Tl2Ga2Se3Te (R3m)

This crystal was built from In2Ga2Se3Te (R3m; itself made from InSe by substitution) by replacing In by Tl.

How was it computed?
Structure relaxed by PBE+D3(BJ) in a DFT program.

Computing times, on virtual CPUs of a shared Intel Xeon (Granite Rapids) server
Method | k-points | One run
PBE+D3(BJ) | 10×10×10 | 2.4 min on 4 CPUs
One run is the wall time to compute the 8-atom cell from scratch, at fixed geometry with those k-points, plus any analysis of its bands, orbitals and charges, which differs between methods.

Where are the atoms?
The crystal is trigonal (R3m). Its primitive cell in extended XYZ format, in Å:
8
Lattice="-4.0101 0 0 2.0051 -3.4729 0 -2.0051 1.1576 16.2816" pbc="T T T"
Ga 0 -2.315 13.374
Ga -2.005 -1.158 5.417
Se -2.005 -1.158 12.325
Se -4.01 0 9.485
Se -4.01 0 4.358
Tl 0 -2.315 16.011
Tl -2.005 -1.158 8.065
Te 0 -2.315 1.413

What does the calculation predict?
Method | Formation energy (eV/atom) | Volume per atom (Å³)
PBE+D3(BJ) | −0.247 | 28.34

It has no band gap in PBE+D3(BJ).